Ca3Au2Zn2Sb4 (P-3m1)

The starting structure is a calculated one from the Open Quantum Materials Database.

Method
The geometry is from r2SCAN (VASP, 450 eV cutoff) under symmetry constraints. Values from PBEsol (GPAW) and the machine-learned potential PET-MAD-S 1.6 follow a separate relaxation.

Computing times, on virtual CPUs of a shared AMD EPYC server
Method | k-points | One run
r2SCAN (VASP) | 8×8×2 | not given
r2SCAN (GPAW) | 8×8×2 | 22 min on 8 CPUs
PBEsol (GPAW) | 8×8×2 | 2.5 min on 8 CPUs
OFR2 (VASP) | 8×8×2 | not given
HSE06 (VASP) | 8×8×2 | not given
PET-MAD-S 1.6 | n/a | under 1 s on 1 CPU
One run is the wall time to compute the 11-atom cell from scratch, at fixed geometry with those k-points, plus any analysis of its bands, orbitals and charges, which differs between methods. HSE06 (VASP) takes its exact exchange from every second k-point along each axis.

The density of states is a broadened average over interpolated bands, and can be 20% or more from the value at the Fermi level itself.

Properties
Property | r2SCAN | PBEsol | PET-MAD-S 1.6
Formation energy (eV/atom) | −0.750 | −0.642 | −0.741
Volume per atom (Å³) | 25.80 | 24.86 | 25.89
Bulk modulus (GPa) | n/a | n/a | 50
Density of states within 0.4 eV of E_F (states/eV per atom) | 0.11 | 0.14 | n/a

It has no band gap in r2SCAN. It has none in HSE06 either.

Stability
At 0 K, PET-MAD-S 1.6 finds no imaginary vibration in a supercell of 44 atoms.

Structure
The crystal is trigonal (P-3m1). Its primitive cell in POSCAR format:
Ca3Au2Zn2Sb4
1.0
-2.2941 3.9735 0
-2.2941 -3.9735 0
0 0 15.5696
Ca Zn Sb Au
3 2 4 2
Direct
0 0 0
0 0 0.2662
0 0 0.7338
0.3333 0.6667 0.5661
0.6667 0.3333 0.4339
0.3333 0.6667 0.3881
0.6667 0.3333 0.6119
0.3333 0.6667 0.872
0.6667 0.3333 0.128
0.3333 0.6667 0.1461
0.6667 0.3333 0.8539